Relaxed structures: CaSb

Films of CaSb with (11-20) faces were cut to different thicknesses. Each has the bulk's composition, and bare surfaces. The in-plane lattice was held at the bulk's, and all atoms relaxed.

The (11-20) surface of CaSb (R3m), 4.8 Å film, relaxed in r2SCAN:
8
Lattice="6.9946 0.01 0 -3.4245 7.7395 0 0 0 15.415" pbc="T T F"
Sb 4.745 0.782 6.213
Ca 1.539 5.373 6.574
Sb -1.048 6.912 6.799
Ca 5.221 3.9 7.066
Ca 6.933 0.03 8.349
Sb 0.664 3.042 8.616
Ca 3.251 1.503 8.841
Sb 3.033 4.652 9.202

The (11-20) surface of CaSb (R3m), 4.8 Å film, relaxed in PBEsol:
8
Lattice="6.895 0.0027 0 -3.3836 7.6472 0 0 0 15.415" pbc="T T F"
Sb 4.684 0.772 6.221
Ca 1.537 5.313 6.557
Sb -1.046 6.818 6.869
Ca 5.116 3.843 7.023
Ca 6.807 0.019 8.392
Sb 0.646 2.995 8.546
Ca 3.229 1.489 8.858
Sb 2.992 4.596 9.194

The (11-20) surface of CaSb (R3m), 7.2 Å film, relaxed in r2SCAN:
12
Lattice="6.9946 0.01 0 -3.4245 7.7395 0 0 0 17.83" pbc="T T F"
Sb 4.735 0.772 6.243
Sb -1.252 6.933 6.527
Ca 1.51 5.572 6.577
Ca -1.622 3.765 6.825
Ca 6.898 0.127 8.915
Ca 3.156 1.079 8.915
Sb 0.737 3.217 8.915
Sb 3.274 4.634 8.915
Ca -1.622 3.765 11.005
Ca 1.51 5.572 11.253
Sb -1.252 6.933 11.303
Sb 4.735 0.772 11.587

The (11-20) surface of CaSb (R3m), 7.2 Å film, relaxed in PBEsol:
12
Lattice="6.895 0.0027 0 -3.3836 7.6472 0 0 0 17.83" pbc="T T F"
Sb 4.598 0.729 6.252
Sb -1.312 6.788 6.649
Ca 1.519 5.487 6.653
Ca -1.563 3.65 6.793
Ca 6.736 0.218 8.915
Ca 3.094 1.136 8.915
Sb 0.754 3.256 8.915
Sb 3.396 4.668 8.915
Ca -1.563 3.65 11.037
Ca 1.519 5.487 11.177
Sb -1.312 6.788 11.181
Sb 4.598 0.729 11.578

The (11-20) surface of CaSb (R3m), 9.7 Å film, relaxed in r2SCAN:
16
Lattice="6.9946 0.01 0 -3.4245 7.7395 0 0 0 20.245" pbc="T T F"
Sb 4.764 0.75 6.25
Ca 1.477 5.523 6.617
Sb -1.221 6.963 6.594
Ca -1.671 3.792 6.787
Ca 6.951 0.065 8.763
Sb 0.63 3.251 8.837
Ca 3.151 1.286 8.864
Sb 3.263 4.553 8.937
Sb 4.976 0.683 11.308
Ca 1.439 5.156 11.381
Sb -1.082 7.121 11.408
Ca 5.238 3.935 11.482
Ca -3.383 7.662 13.458
Ca 3.189 1.654 13.628
Sb 0.491 3.094 13.651
Sb 3.052 4.619 13.995

The (11-20) surface of CaSb (R3m), 9.7 Å film, relaxed in PBEsol:
16
Lattice="6.895 0.0027 0 -3.3836 7.6472 0 0 0 20.245" pbc="T T F"
Sb 4.679 0.716 6.296
Ca 1.479 5.426 6.633
Sb -1.234 6.841 6.706
Ca 5.242 3.722 6.782
Ca 6.84 0.081 8.804
Ca 3.114 1.306 8.9
Sb 0.59 3.227 8.856
Sb 3.255 4.526 8.938
Sb 4.947 0.702 11.306
Ca 1.423 5.13 11.345
Ca 5.148 3.904 11.441
Sb -1.102 7.051 11.389
Sb 0.458 3.017 13.539
Ca 3.551 7.545 13.463
Ca 3.171 1.603 13.612
Sb 2.987 4.539 13.949
